Relaxed structures from a DFT study of Sn on In's site in InN (P63mc)

They can include metastable forms and reference structures, such as a clean host or a free molecule. Learned potentials proposed many of the starting structures, and made any amorphous part.

A periodic cell (In35N36Sn, charge +1), relaxed in r2SCAN:
72
Lattice="10.6423 0 0 5.3212 9.2165 0 0 0 11.4437" pbc="T T T"
N 10.645 2.048 2.083
N 3.549 2.048 2.154
N 7.099 2.049 2.153
N 5.323 5.119 2.157
N 8.871 5.119 2.154
N 12.419 5.118 2.154
N 7.096 8.191 2.154
N 10.645 8.192 2.159
N 14.195 8.191 2.155
In 1.79 1.015 2.848
In 8.855 1.015 2.849
In 10.644 4.112 2.849
In 5.324 1.022 2.853
In 3.552 4.097 2.855
In 7.094 4.098 2.854
In 5.324 7.164 2.855
In 8.872 7.169 2.853
In 12.418 7.168 2.852
N 1.776 1.03 5.009
N 5.329 1.029 5.021
N 8.882 1.03 5.01
N 3.554 4.099 5.022
N 7.104 4.099 5.021
N 10.65 4.093 5.01
N 5.33 7.173 5.023
N 8.875 7.171 5.021
N 12.426 7.17 5.02
In 3.554 2.052 5.707
In 7.104 2.052 5.708
In 10.65 2.051 5.711
In 5.329 5.123 5.708
In 8.877 5.124 5.707
In 12.424 5.123 5.708
In 7.103 8.196 5.709
In 10.651 8.196 5.705
In 14.198 8.196 5.708
N 3.545 2.042 7.885
N 7.101 2.042 7.886
N 10.644 2.043 7.884
N 5.322 5.116 7.878
N 8.875 5.115 7.885
N 12.413 5.114 7.886
N 7.097 8.193 7.886
N 10.645 8.189 7.875
N 14.192 8.193 7.885
In 1.774 1.021 8.555
In 5.322 1.017 8.559
In 8.871 1.021 8.554
In 3.551 4.094 8.562
In 7.094 4.095 8.563
In 10.643 4.09 8.553
In 5.322 7.161 8.563
In 8.874 7.167 8.559
In 12.414 7.167 8.56
N 5.33 1.025 10.735
N 3.556 4.099 10.733
N 7.105 4.101 10.734
N 5.333 7.172 10.734
N 8.882 7.174 10.735
N 12.424 7.173 10.735
N 1.722 1.062 10.766
N 8.935 1.06 10.765
N 10.651 4.03 10.764
In 3.57 2.066 11.437
In 7.091 2.066 11.436
Sn 10.649 2.052 11.436
In 5.331 5.124 11.432
In 8.861 5.131 11.437
In 12.444 5.129 11.436
In 7.102 8.178 11.437
In 10.653 8.198 11.439
In 14.205 8.177 11.437

A periodic cell (In69N70Sn, charge +1), relaxed in r2SCAN:
140
Lattice="10.6423 6.1444 -5.7219 3.5474 12.2887 5.7219 12.4161 -3.0722 5.7219" pbc="T T T"
N 8.873 5.124 -3.568
N 12.414 5.123 -3.569
N 10.644 8.193 -3.648
In 7.095 4.096 -2.875
In 10.644 4.093 -2.87
In 8.858 7.162 -2.875
In 12.429 7.162 -2.877
N 1.711 1.06 -0.685
N 7.097 4.097 -0.706
N 10.645 4.096 -0.703
N 14.195 4.098 -0.703
N 17.753 4.096 -0.705
N 8.877 7.172 -0.716
N 12.411 7.173 -0.718
N 15.964 7.169 -0.707
N 10.645 10.232 -0.718
N 14.192 10.241 -0.705
N 12.417 13.312 -0.706
In 7.089 2.048 -0.017
In 10.64 2.048 -0.013
In 14.19 2.049 -0.014
In 3.556 2.059 -0.011
In 5.325 5.122 -0.016
In 8.871 5.121 -0.015
In 12.419 5.123 -0.017
In 15.97 5.122 -0.016
In 19.504 5.133 -0.01
In 7.097 8.193 -0.016
In 10.645 8.193 -0.004
In 14.19 8.193 -0.015
In 17.734 8.195 -0.014
In 8.873 11.265 -0.018
In 12.418 11.263 -0.015
In 15.967 11.266 -0.012
In 14.191 14.332 -0.014
N 5.322 -1.024 2.158
N 3.544 2.049 2.152
N 7.093 2.048 2.153
N 10.645 2.047 2.164
N 14.187 2.047 2.163
N 17.739 2.049 2.156
N 1.774 5.117 2.152
N 5.321 5.12 2.154
N 8.87 5.122 2.154
N 12.416 5.124 2.152
N 15.965 5.12 2.155
N 19.516 5.122 2.153
N 7.096 8.193 2.154
N 10.642 8.192 2.161
N 14.188 8.191 2.154
N 17.738 8.191 2.156
N 21.287 8.189 2.153
N 8.872 11.263 2.152
N 12.415 11.264 2.155
N 15.964 11.265 2.16
N 19.513 11.263 2.157
N 10.643 14.339 2.157
N 14.189 14.338 2.157
N 17.736 14.339 2.156
In 5.323 1.024 2.846
In 8.865 1.026 2.842
In 12.416 1.022 2.826
In 15.966 1.026 2.842
In 7.095 4.097 2.844
In 10.644 4.101 2.843
In 14.189 4.1 2.841
In 17.737 4.096 2.847
In 5.322 7.169 2.844
In 15.962 7.169 2.846
In 23.06 7.182 2.845
In 7.099 10.24 2.842
In 14.189 10.24 2.846
In 17.738 10.24 2.846
In 21.285 10.242 2.849
In 8.871 13.31 2.841
In 12.416 13.311 2.848
In 15.963 13.314 2.847
In 19.509 13.312 2.847
In 17.739 16.384 2.848
In 3.551 4.098 2.85
In 8.868 7.168 2.851
In 12.417 7.169 2.851
In 19.509 7.171 2.851
In 10.644 10.24 2.851
N 10.706 -2.013 5.037
N 8.87 1.023 5.013
N 12.417 0.952 5.037
N 15.962 1.023 5.012
N 7.097 4.095 5.015
N 10.65 4.085 5.015
N 14.181 4.084 5.013
N 17.74 4.096 5.015
N 5.322 7.17 5.015
N 8.867 7.167 5.02
N 12.416 7.166 5.022
N 15.961 7.164 5.02
N 19.512 7.17 5.019
N 3.549 10.241 5.013
N 10.641 10.24 5.021
N 14.189 10.239 5.019
N 17.738 10.238 5.02
N 21.29 10.244 5.019
N 7.09 10.251 5.014
N 8.854 13.31 5.014
N 12.412 13.312 5.021
N 15.963 13.314 5.02
N 19.512 13.313 5.021
N 23.067 13.325 5.018
Sn 12.416 -1.024 5.704
In 14.205 2.05 5.712
In 10.628 2.05 5.712
In 8.869 5.117 5.708
In 12.415 5.12 5.712
In 15.961 5.114 5.704
In 7.093 8.194 5.707
In 10.641 8.191 5.71
In 14.189 8.191 5.708
In 17.736 8.189 5.709
In 5.317 11.25 5.711
In 8.869 11.263 5.71
In 12.415 11.264 5.709
In 15.963 11.264 5.698
In 19.512 11.264 5.707
In 23.064 11.268 5.708
In 21.285 14.337 5.709
In 24.84 14.323 5.712
N 12.417 5.12 7.881
N 15.962 5.118 7.874
N 10.641 8.191 7.881
N 14.19 8.196 7.886
N 17.738 8.195 7.886
N 12.419 11.263 7.886
N 15.964 11.265 7.878
N 19.508 11.263 7.885
In 14.193 10.242 8.548
In 17.735 10.241 8.547
In 14.19 4.097 8.57
In 12.414 7.169 8.568
In 15.964 7.164 8.564
In 10.642 10.238 8.567

A periodic cell (In35N36Sn, charge +1), relaxed in HSE06:
72
Lattice="10.6423 0 0 5.3212 9.2165 0 0 0 11.4437" pbc="T T T"
N 10.645 2.048 2.083
N 3.549 2.048 2.154
N 7.099 2.049 2.153
N 5.323 5.119 2.157
N 8.871 5.119 2.154
N 12.419 5.118 2.154
N 7.096 8.191 2.154
N 10.645 8.192 2.159
N 14.195 8.191 2.155
In 1.79 1.015 2.848
In 8.855 1.015 2.849
In 10.644 4.112 2.849
In 5.324 1.022 2.853
In 3.552 4.097 2.855
In 7.094 4.098 2.854
In 5.324 7.164 2.855
In 8.872 7.169 2.853
In 12.418 7.168 2.852
N 1.776 1.03 5.009
N 5.329 1.029 5.021
N 8.882 1.03 5.01
N 3.554 4.099 5.022
N 7.104 4.099 5.021
N 10.65 4.093 5.01
N 5.33 7.173 5.023
N 8.875 7.171 5.021
N 12.426 7.17 5.02
In 3.554 2.052 5.707
In 7.104 2.052 5.708
In 10.65 2.051 5.711
In 5.329 5.123 5.708
In 8.877 5.124 5.707
In 12.424 5.123 5.708
In 7.103 8.196 5.709
In 10.651 8.196 5.705
In 14.198 8.196 5.708
N 3.545 2.042 7.885
N 7.101 2.042 7.886
N 10.644 2.043 7.884
N 5.322 5.116 7.878
N 8.875 5.115 7.885
N 12.413 5.114 7.886
N 7.097 8.193 7.886
N 10.645 8.189 7.875
N 14.192 8.193 7.885
In 1.774 1.021 8.555
In 5.322 1.017 8.559
In 8.871 1.021 8.554
In 3.551 4.094 8.562
In 7.094 4.095 8.563
In 10.643 4.09 8.553
In 5.322 7.161 8.563
In 8.874 7.167 8.559
In 12.414 7.167 8.56
N 5.33 1.025 10.735
N 3.556 4.099 10.733
N 7.105 4.101 10.734
N 5.333 7.172 10.734
N 8.882 7.174 10.735
N 12.424 7.173 10.735
N 1.722 1.062 10.766
N 8.935 1.06 10.765
N 10.651 4.03 10.764
In 3.57 2.066 11.437
In 7.091 2.066 11.436
Sn 10.649 2.052 11.436
In 5.331 5.124 11.432
In 8.861 5.131 11.437
In 12.444 5.129 11.436
In 7.102 8.178 11.437
In 10.653 8.198 11.439
In 14.205 8.177 11.437

A periodic cell (In35N36Sn, net moment 1 μB), relaxed in HSE06:
72
Lattice="10.6423 0 0 5.3212 9.2165 0 0 0 11.4437" pbc="T T T"
N 10.648 2.046 2.072
N 3.552 2.047 2.152
N 7.101 2.047 2.152
N 5.326 5.118 2.155
N 8.873 5.117 2.151
N 12.422 5.117 2.151
N 7.099 8.189 2.151
N 10.648 8.191 2.159
N 14.197 8.19 2.153
In 1.792 1.012 2.841
In 8.858 1.013 2.844
In 10.646 4.11 2.842
In 5.326 1.021 2.851
In 3.554 4.095 2.853
In 7.097 4.095 2.852
In 5.326 7.162 2.852
In 8.874 7.166 2.851
In 12.419 7.166 2.85
N 1.776 1.027 5.002
N 5.33 1.026 5.019
N 8.882 1.027 5.005
N 3.554 4.096 5.02
N 7.104 4.096 5.019
N 10.65 4.09 5.003
N 5.33 7.17 5.02
N 8.876 7.168 5.019
N 12.426 7.168 5.018
In 3.555 2.048 5.704
In 7.105 2.05 5.706
In 10.652 2.049 5.704
In 5.33 5.121 5.706
In 8.878 5.12 5.705
In 12.424 5.12 5.705
In 7.104 8.194 5.705
In 10.652 8.193 5.703
In 14.199 8.194 5.705
N 3.548 2.042 7.882
N 7.105 2.043 7.884
N 10.647 2.046 7.877
N 5.326 5.117 7.876
N 8.878 5.115 7.882
N 12.416 5.116 7.882
N 7.101 8.194 7.883
N 10.648 8.19 7.873
N 14.195 8.194 7.883
In 10.646 4.09 8.549
In 1.775 1.022 8.55
In 5.325 1.017 8.559
In 8.876 1.022 8.551
In 3.554 4.093 8.56
In 7.097 4.095 8.562
In 5.326 7.162 8.561
In 8.877 7.167 8.558
In 12.417 7.167 8.56
N 5.329 1.023 10.734
N 3.556 4.097 10.731
N 7.104 4.097 10.733
N 5.329 7.169 10.733
N 8.879 7.171 10.734
N 12.423 7.17 10.735
N 1.722 1.059 10.761
N 8.938 1.059 10.761
N 10.651 4.026 10.76
Sn 10.652 2.049 11.427
In 3.569 2.064 11.435
In 7.092 2.063 11.435
In 5.33 5.121 11.43
In 8.861 5.127 11.434
In 12.443 5.125 11.434
In 7.099 8.175 11.434
In 10.652 8.194 11.438
In 14.205 8.176 11.435

A periodic cell (In35N36Sn, charge +1), relaxed in DD-RSH-CAM:
72
Lattice="10.6423 0 0 5.3212 9.2165 0 0 0 11.4437" pbc="T T T"
N 10.645 2.048 2.083
N 3.549 2.048 2.154
N 7.099 2.049 2.153
N 5.323 5.119 2.157
N 8.871 5.119 2.154
N 12.419 5.118 2.154
N 7.096 8.191 2.154
N 10.645 8.192 2.159
N 14.195 8.191 2.155
In 1.79 1.015 2.848
In 8.855 1.015 2.849
In 10.644 4.112 2.849
In 5.324 1.022 2.853
In 3.552 4.097 2.855
In 7.094 4.098 2.854
In 5.324 7.164 2.855
In 8.872 7.169 2.853
In 12.418 7.168 2.852
N 1.776 1.03 5.009
N 5.329 1.029 5.021
N 8.882 1.03 5.01
N 3.554 4.099 5.022
N 7.104 4.099 5.021
N 10.65 4.093 5.01
N 5.33 7.173 5.023
N 8.875 7.171 5.021
N 12.426 7.17 5.02
In 3.554 2.052 5.707
In 7.104 2.052 5.708
In 10.65 2.051 5.711
In 5.329 5.123 5.708
In 8.877 5.124 5.707
In 12.424 5.123 5.708
In 7.103 8.196 5.709
In 10.651 8.196 5.705
In 14.198 8.196 5.708
N 3.545 2.042 7.885
N 7.101 2.042 7.886
N 10.644 2.043 7.884
N 5.322 5.116 7.878
N 8.875 5.115 7.885
N 12.413 5.114 7.886
N 7.097 8.193 7.886
N 10.645 8.189 7.875
N 14.192 8.193 7.885
In 1.774 1.021 8.555
In 5.322 1.017 8.559
In 8.871 1.021 8.554
In 3.551 4.094 8.562
In 7.094 4.095 8.563
In 10.643 4.09 8.553
In 5.322 7.161 8.563
In 8.874 7.167 8.559
In 12.414 7.167 8.56
N 5.33 1.025 10.735
N 3.556 4.099 10.733
N 7.105 4.101 10.734
N 5.333 7.172 10.734
N 8.882 7.174 10.735
N 12.424 7.173 10.735
N 1.722 1.062 10.766
N 8.935 1.06 10.765
N 10.651 4.03 10.764
In 3.57 2.066 11.437
In 7.091 2.066 11.436
Sn 10.649 2.052 11.436
In 5.331 5.124 11.432
In 8.861 5.131 11.437
In 12.444 5.129 11.436
In 7.102 8.178 11.437
In 10.653 8.198 11.439
In 14.205 8.177 11.437

A periodic cell (In35N36Sn, net moment 1 μB), relaxed in DD-RSH-CAM:
72
Lattice="10.6423 0 0 5.3212 9.2165 0 0 0 11.4437" pbc="T T T"
N 10.647 2.045 2.071
N 3.552 2.047 2.152
N 7.101 2.047 2.152
N 5.325 5.117 2.155
N 8.873 5.117 2.151
N 12.422 5.117 2.151
N 7.098 8.189 2.151
N 10.647 8.19 2.159
N 14.197 8.19 2.153
In 1.792 1.012 2.84
In 8.859 1.013 2.843
In 10.646 4.109 2.84
In 12.419 7.165 2.85
In 5.325 1.02 2.851
In 3.554 4.094 2.852
In 7.097 4.095 2.851
In 5.326 7.162 2.852
In 8.874 7.166 2.851
N 1.776 1.027 5.002
N 5.33 1.027 5.019
N 8.882 1.027 5.005
N 3.555 4.096 5.02
N 7.105 4.096 5.02
N 10.651 4.091 5.003
N 5.33 7.17 5.02
N 8.876 7.169 5.019
N 12.427 7.168 5.018
In 3.555 2.048 5.704
In 7.105 2.05 5.706
In 10.652 2.049 5.704
In 5.33 5.121 5.705
In 8.879 5.12 5.704
In 12.424 5.12 5.705
In 7.104 8.195 5.705
In 10.653 8.194 5.703
In 14.2 8.194 5.705
N 3.547 2.042 7.882
N 7.105 2.042 7.885
N 10.647 2.045 7.876
N 5.326 5.117 7.876
N 8.877 5.115 7.882
N 12.416 5.115 7.883
N 7.1 8.194 7.883
N 10.647 8.189 7.874
N 14.195 8.194 7.883
In 10.646 4.09 8.549
In 1.774 1.022 8.55
In 5.325 1.017 8.559
In 8.877 1.022 8.551
In 3.553 4.093 8.56
In 7.097 4.095 8.562
In 5.326 7.162 8.561
In 8.876 7.166 8.558
In 12.417 7.167 8.56
N 5.329 1.023 10.735
N 3.556 4.097 10.731
N 7.105 4.097 10.733
N 5.33 7.169 10.733
N 8.879 7.171 10.735
N 12.423 7.17 10.736
N 1.72 1.06 10.762
N 8.939 1.06 10.762
N 10.651 4.024 10.761
Sn 10.652 2.049 11.427
In 3.569 2.064 11.435
In 7.093 2.063 11.435
In 5.33 5.121 11.43
In 8.861 5.126 11.434
In 12.443 5.124 11.434
In 7.098 8.176 11.434
In 10.652 8.195 11.438
In 14.206 8.177 11.435
